Relaxed structures: CoNiW2P4

Hydrostatic pressure was applied to CoNiW2P4. The atoms and the lattice relaxed at each pressure.

CoNiW2P4 (P-3m1), relaxed in LDA (VASP):
{"group": "P-3m1", "cell": {"a": 3.28, "c": 11.034}, "sites": [["Co", "1a", 0, 0, 0], ["Ni", "1b", 0, 0, 0.5], ["P", "2d", "1/3", "2/3", 0.1051], ["P", "2d", "1/3", "2/3", 0.3877], ["W", "2c", 0, 0, 0.2479]]}

CoNiW2P4 (P-3m1), at 1.5 GPa, relaxed in r2SCAN (VASP):
{"group": "P-3m1", "cell": {"a": 3.302, "c": 11.134}, "sites": [["Co", "1a", 0, 0, 0], ["Ni", "1b", 0, 0, 0.5], ["P", "2d", "1/3", "2/3", 0.1062], ["P", "2d", "1/3", "2/3", 0.3861], ["W", "2c", 0, 0, 0.2478]]}

CoNiW2P4 (P-3m1), at 1.5 GPa, relaxed in PBEsol (GPAW):
{"group": "P-3m1", "cell": {"a": 3.291, "c": 11.084}, "sites": [["Co", "1a", 0, 0, 0], ["Ni", "1b", 0, 0, 0.5], ["P", "2d", "1/3", "2/3", 0.1058], ["P", "2d", "1/3", "2/3", 0.3873], ["W", "2c", 0, 0, 0.248]]}

CoNiW2P4 (P-3m1), at 1.5 GPa, relaxed in LDA (VASP):
{"group": "P-3m1", "cell": {"a": 3.273, "c": 11.014}, "sites": [["Co", "1a", 0, 0, 0], ["Ni", "1b", 0, 0, 0.5], ["P", "2d", "1/3", "2/3", 0.105], ["P", "2d", "1/3", "2/3", 0.3879], ["W", "2c", 0, 0, 0.248]]}

CoNiW2P4 (P-3m1), at 3 GPa, relaxed in r2SCAN (VASP):
{"group": "P-3m1", "cell": {"a": 3.294, "c": 11.112}, "sites": [["Co", "1a", 0, 0, 0], ["Ni", "1b", 0, 0, 0.5], ["P", "2d", "1/3", "2/3", 0.106], ["P", "2d", "1/3", "2/3", 0.3863], ["W", "2c", 0, 0, 0.2479]]}

CoNiW2P4 (P-3m1), at 3 GPa, relaxed in PBEsol (GPAW):
{"group": "P-3m1", "cell": {"a": 3.283, "c": 11.066}, "sites": [["Co", "1a", 0, 0, 0], ["Ni", "1b", 0, 0, 0.5], ["P", "2d", "1/3", "2/3", 0.1057], ["P", "2d", "1/3", "2/3", 0.3875], ["W", "2c", 0, 0, 0.2481]]}

CoNiW2P4 (P-3m1), at 3 GPa, relaxed in LDA (VASP):
{"group": "P-3m1", "cell": {"a": 3.265, "c": 10.996}, "sites": [["Co", "1a", 0, 0, 0], ["Ni", "1b", 0, 0, 0.5], ["P", "2d", "1/3", "2/3", 0.1049], ["P", "2d", "1/3", "2/3", 0.3881], ["W", "2c", 0, 0, 0.248]]}

CoNiW2P4 (P-3m1), at 4.5 GPa, relaxed in r2SCAN (VASP):
{"group": "P-3m1", "cell": {"a": 3.287, "c": 11.092}, "sites": [["Co", "1a", 0, 0, 0], ["Ni", "1b", 0, 0, 0.5], ["P", "2d", "1/3", "2/3", 0.1059], ["P", "2d", "1/3", "2/3", 0.3866], ["W", "2c", 0, 0, 0.2479]]}

CoNiW2P4 (P-3m1), at 4.5 GPa, relaxed in PBEsol (GPAW):
{"group": "P-3m1", "cell": {"a": 3.276, "c": 11.048}, "sites": [["Co", "1a", 0, 0, 0], ["Ni", "1b", 0, 0, 0.5], ["P", "2d", "1/3", "2/3", 0.1056], ["P", "2d", "1/3", "2/3", 0.3877], ["W", "2c", 0, 0, 0.2481]]}

CoNiW2P4 (P-3m1), at 4.5 GPa, relaxed in LDA (VASP):
{"group": "P-3m1", "cell": {"a": 3.258, "c": 10.979}, "sites": [["Co", "1a", 0, 0, 0], ["Ni", "1b", 0, 0, 0.5], ["P", "2d", "1/3", "2/3", 0.1049], ["P", "2d", "1/3", "2/3", 0.3883], ["W", "2c", 0, 0, 0.2481]]}
